Relaxed structures: LiCaGaAs2

Films of LiCaGaAs2 with (11-20) faces were cut to different thicknesses. Each has the bulk's composition, and bare surfaces. Indices refer to the conventional cell of the ordered crystal (P3m1). The in-plane lattice was held at the bulk's, and all atoms relaxed.

LiCaGaAs2 (P3m1), relaxed in PBEsol (GPAW):
{"group": "P3m1", "cell": {"a": 4.173, "c": 6.968}, "sites": [["As", "1b", "1/3", "2/3", 0.2522], ["As", "1c", "2/3", "1/3", 0.7443], ["Ca", "1a", 0, 0, 0.9709], ["Ga", "1c", "2/3", "1/3", 0.3957], ["Li", "1b", "1/3", "2/3", 0.6369]]}

The (11-20) surface of LiCaGaAs2 (P3m1), 4.2 Å film, relaxed in PBEsol (GPAW):
10
Lattice="6.9681 0 0 0 7.2272 0 0 0 15.0789" pbc="T T F"
Li 2.553 1.109 6.31
As 5.247 1.205 6.43
As 1.868 5.889 6.407
Ca 0.159 3.596 6.822
Ga 4.109 6.27 7.079
Ga 4.109 2.657 8
Ca 0.159 7.209 8.257
As 5.247 4.819 8.649
As 1.868 2.275 8.671
Li 2.553 4.722 8.769

The (11-20) surface of LiCaGaAs2 (P3m1), 6.2 Å film, relaxed in PBEsol (GPAW):
15
Lattice="6.9681 0 0 0 7.2272 0 0 0 17.1578" pbc="T T F"
As 1.843 5.965 6.25
Li 2.603 1.209 6.369
As 5.234 1.202 6.481
Ca 0.12 3.605 6.638
Ga 4.1 6.282 6.859
Ga 4.306 2.215 8.579
As 1.804 2.367 8.579
As 5.208 4.732 8.579
Li 2.499 4.781 8.579
Ca 0.189 7.194 8.579
Ga 4.1 6.282 10.298
Ca 0.12 3.605 10.52
As 5.234 1.202 10.677
Li 2.603 1.209 10.789
As 1.843 5.965 10.908

The (11-20) surface of LiCaGaAs2 (P3m1), 8.3 Å film, relaxed in PBEsol (GPAW):
20
Lattice="6.9681 0 0 0 7.2272 0 0 0 19.2367" pbc="T T F"
As 1.872 5.949 6.249
Li 2.601 1.205 6.293
As 5.237 1.214 6.53
Ca 0.086 3.643 6.683
Ga 4.09 6.289 6.973
Ca 0.241 7.169 8.432
As 1.785 2.363 8.5
Ga 4.238 2.367 8.482
Li 2.507 4.763 8.586
As 5.216 4.789 8.643
As 5.216 1.175 10.593
Li 2.507 1.15 10.651
As 1.785 5.976 10.737
Ca 0.241 3.556 10.805
Ga 4.238 5.98 10.755
Ga 4.09 2.675 12.263
Ca 0.086 0.029 12.554
As 5.237 4.828 12.706
Li 2.601 4.819 12.943
As 1.872 2.335 12.987
